Relaxed structures: La2TiIr4P3

One point defect at a time was put into La2TiIr4P3: Ti-on-Ir antisite (site 3 of 3); La-on-Ir antisite (site 3 of 3); Ar interstitial. The perfect cell has 30 atoms. Its lattice was held, and the atoms relaxed.

La2TiIr4P3 (P-4m2), relaxed in r2SCAN (VASP):
{"group": "P-4m2", "cell": {"a": 4.097, "c": 10.362}, "sites": [["Ir", "1c", 0.5, 0.5, 0.5], ["Ir", "1d", 0, 0, 0.5], ["Ir", "2g", 0, 0.5, 0.1373], ["La", "2g", 0, 0.5, 0.7444], ["P", "1b", 0.5, 0.5, 0], ["P", "2g", 0, 0.5, 0.3676], ["Ti", "1a", 0, 0, 0]]}

La2TiIr4P3 (P-4m2), relaxed in PBEsol (VASP):
{"group": "P-4m2", "cell": {"a": 4.063, "c": 10.301}, "sites": [["Ir", "1c", 0.5, 0.5, 0.5], ["Ir", "1d", 0, 0, 0.5], ["Ir", "2g", 0, 0.5, 0.1369], ["La", "2g", 0, 0.5, 0.7448], ["P", "1b", 0.5, 0.5, 0], ["P", "2g", 0, 0.5, 0.3673], ["Ti", "1a", 0, 0, 0]]}

A neutral Ti-on-Ir antisite (site 3 of 3) in La2TiIr4P3 (P-4m2), 30-atom cell, relaxed in r2SCAN (VASP):
30
Lattice="4.0973 4.0973 0 -8.1946 4.0973 0 0 0 10.3624" pbc="T T T"
Ti -0.03 0.096 0.014
P -1.991 2.05 0.045
P 1.991 2.048 0.045
Ti 0.03 4.001 0.014
Ti -4.097 4.097 0.015
Ir -6.139 4.073 1.44
Ir -2.055 4.121 1.44
Ir 2.049 4.097 1.514
La -4.079 2.052 2.627
La -4.116 6.143 2.627
La 0 2.049 2.682
P -6.119 4.062 3.801
P -2.075 4.133 3.801
P 2.049 4.097 3.842
Ir 0.003 4.12 5.134
Ir -4.101 8.172 5.134
Ir -2.062 2.062 5.167
Ir -4.097 4.097 5.193
Ir -6.132 6.132 5.167
Ir -2.049 6.146 5.197
P 0 2.049 6.434
P -4.118 2.066 6.558
P -4.076 6.129 6.558
La -6.153 4.063 7.733
La -2.042 4.132 7.733
La 2.049 4.097 7.683
Ti 0 2.049 8.845
Ir -4.049 2.04 8.958
Ir -4.146 6.155 8.958
P -2.049 6.146 10.357

A neutral Ti-on-Ir antisite (site 3 of 3) in La2TiIr4P3 (P-4m2), 30-atom cell, relaxed in PBEsol (VASP):
30
Lattice="4.0629 4.0629 0 -8.1257 4.0629 0 0 0 10.3008" pbc="T T T"
Ti -0.025 0.105 0.007
P -1.978 2.03 0.04
P 1.978 2.033 0.04
Ti 0.025 3.958 0.007
Ti -4.063 4.063 0.019
Ir -6.089 4.044 1.428
Ir -2.037 4.082 1.428
Ir 2.031 4.063 1.487
La -4.049 2.029 2.603
La -4.077 6.096 2.603
La 0 2.031 2.664
P -6.066 4.033 3.779
P -2.06 4.093 3.779
P 2.031 4.063 3.81
Ir -2.048 2.043 5.136
Ir 0.001 4.087 5.109
Ir -6.078 6.083 5.136
Ir -4.064 8.102 5.109
Ir -4.063 4.063 5.165
Ir -2.031 6.094 5.164
P 0 2.031 6.4
P -4.084 2.046 6.53
P -4.042 6.08 6.53
La 2.031 4.063 7.647
La -6.106 4.04 7.686
La -2.02 4.086 7.686
Ti 0 2.031 8.793
Ir -4.024 2.022 8.916
Ir -4.102 6.104 8.916
P -2.031 6.094 10.291

A neutral La-on-Ir antisite (site 3 of 3) in La2TiIr4P3 (P-4m2), 30-atom cell, relaxed in r2SCAN (VASP):
30
Lattice="4.0973 4.0973 0 -8.1946 4.0973 0 0 0 10.3624" pbc="T T T"
P -2.049 6.146 0.016
Ti -0.057 0.1 0.071
Ti 0.057 3.997 0.071
P -2.113 2.025 0.263
P -6.082 6.17 0.263
Ir -6.128 4.051 1.426
Ir -2.067 4.143 1.426
Ir 2.049 4.097 1.58
La -4.113 2.064 2.639
La -4.082 6.13 2.639
La 0 2.049 2.712
P -6.107 4.056 3.768
P -2.088 4.139 3.768
P 2.049 4.097 3.848
Ir -0.023 4.178 5.088
Ir -4.074 8.114 5.088
Ir -2.112 2.091 5.15
Ir -4.097 4.097 5.21
Ir -6.083 6.104 5.15
Ir -2.049 6.146 5.226
P 0 2.049 6.11
P -4.108 2.082 6.585
P -4.086 6.113 6.585
La 2.049 4.097 7.528
La -6.119 3.996 7.736
La -2.076 4.199 7.736
La 0 2.049 8.733
Ir -3.962 2.012 8.972
Ir -4.232 6.183 8.972
Ti -4.097 4.097 10.35

A neutral La-on-Ir antisite (site 3 of 3) in La2TiIr4P3 (P-4m2), 30-atom cell, relaxed in PBEsol (VASP):
30
Lattice="4.0629 4.0629 0 -8.1257 4.0629 0 0 0 10.3008" pbc="T T T"
Ti -0.053 0.1 0.073
Ti 0.053 3.963 0.073
P -2.094 2.008 0.251
P -6.032 6.117 0.251
Ir -6.075 4.017 1.414
Ir -2.051 4.109 1.414
Ir 2.031 4.063 1.563
La -4.079 2.045 2.617
La -4.047 6.081 2.617
La 0 2.031 2.692
P -6.053 4.022 3.747
P -2.073 4.104 3.747
P 2.031 4.063 3.826
Ir -2.095 2.072 5.118
Ir -0.023 4.143 5.063
Ir -6.03 6.054 5.118
Ir -4.04 8.045 5.063
Ir -4.063 4.063 5.177
Ir -2.031 6.094 5.187
P 0 2.031 6.093
P -4.077 2.06 6.555
P -4.048 6.066 6.555
La 2.031 4.063 7.494
La -6.074 3.974 7.685
La -2.051 4.152 7.685
La 0 2.031 8.687
Ir -3.942 1.994 8.931
Ir -4.184 6.132 8.931
Ti -4.063 4.063 10.29
P -2.031 6.094 10.296

A neutral Ar interstitial in La2TiIr4P3 (P-4m2), 30-atom cell, relaxed in r2SCAN (VASP):
31
Lattice="4.0973 4.0973 0 -8.1946 4.0973 0 0 0 10.3624" pbc="T T T"
Ti -8.071 4.136 0.009
P -5.865 6.154 0.448
P -2.685 2.015 0.689
Ir -2.011 4.088 1.347
Ir -6.091 4.02 1.411
Ir 2.179 4.132 1.468
La 0.035 2.086 2.681
La -3.98 6.114 2.683
La -0.118 6.11 2.903
P -6.122 4.118 3.736
P -2.046 4.041 3.754
P 2.131 4.105 3.791
Ir -8.135 4.098 5.1
Ir -6.067 6.138 5.067
Ir -1.999 2.067 5.17
Ir -4.069 4.1 5.182
Ir 0.004 4.08 5.224
Ir -2.064 6.137 5.188
P 0.182 2.01 6.399
P -4.045 2.05 6.494
P -4.167 6.163 6.513
La 2.084 4.133 7.427
La -6.146 3.934 7.551
La -2.195 4.334 7.573
Ir -0.129 6.082 8.809
Ir 1.154 2.03 8.938
Ar -1.269 2.217 8.903
Ir -4.247 6.182 8.969
Ti -4.137 4.016 10.277
Ti 0.065 4.122 10.325
P -2.072 6.104 10.352

A neutral Ar interstitial in La2TiIr4P3 (P-4m2), 30-atom cell, relaxed in PBEsol (VASP):
31
Lattice="4.0629 4.0629 0 -8.1257 4.0629 0 0 0 10.3008" pbc="T T T"
P -5.81 6.107 0.447
P -2.714 2.001 0.653
Ir -2.004 4.06 1.334
Ir -6.049 3.981 1.4
Ir 2.157 4.108 1.457
La 0.034 2.069 2.66
La -3.955 6.064 2.668
La -0.111 6.063 2.882
P -2.028 4.013 3.723
P -6.069 4.078 3.72
P 2.1 4.079 3.773
Ir -1.979 2.055 5.137
Ir -8.066 4.066 5.075
Ir -6.021 6.087 5.051
Ir 0.013 4.045 5.182
Ir -4.035 4.065 5.151
Ir -2.043 6.08 5.151
P 0.173 2.001 6.405
P -4.015 2.031 6.454
P -4.117 6.102 6.48
La 2.089 4.112 7.382
La -6.086 3.889 7.512
La -2.152 4.264 7.531
Ir -0.105 6.033 8.768
Ir 1.146 2.02 8.865
Ar -1.255 2.175 8.898
Ir -4.212 6.131 8.906
Ti -4.108 3.999 10.211
Ti -8.006 4.114 10.296
Ti 0.06 4.066 10.253
P -2.059 6.053 10.275
